Relaxed structures: SiC

Biaxial strain was applied to SiC in the (0001) plane. Positive strain is tensile. The atoms and the rest of the lattice relaxed, so that the only stress is the imposed one.

SiC (R3m), -2% biaxial strain in the (0001) plane, relaxed in PBEsol (VASP):
{"group": "R3m", "cell": {"a": 3.019, "c": 53.128}, "sites": [["C", "3a", 0, 0, 0.1549], ["C", "3a", 0, 0, 0.2502], ["C", "3a", 0, 0, 0.3929], ["C", "3a", 0, 0, 0.5358], ["C", "3a", 0, 0, 0.6787], ["C", "3a", 0, 0, 0.774], ["C", "3a", 0, 0, 0.9644], ["Si", "3a", 0, 0, 0.1903], ["Si", "3a", 0, 0, 0.2856], ["Si", "3a", 0, 0, 0.4284], ["Si", "3a", 0, 0, 0.5713], ["Si", "3a", 0, 0, 0.7141], ["Si", "3a", 0, 0, 0.8094], ["Si", "3a", 0, 0, 0.9999]]}
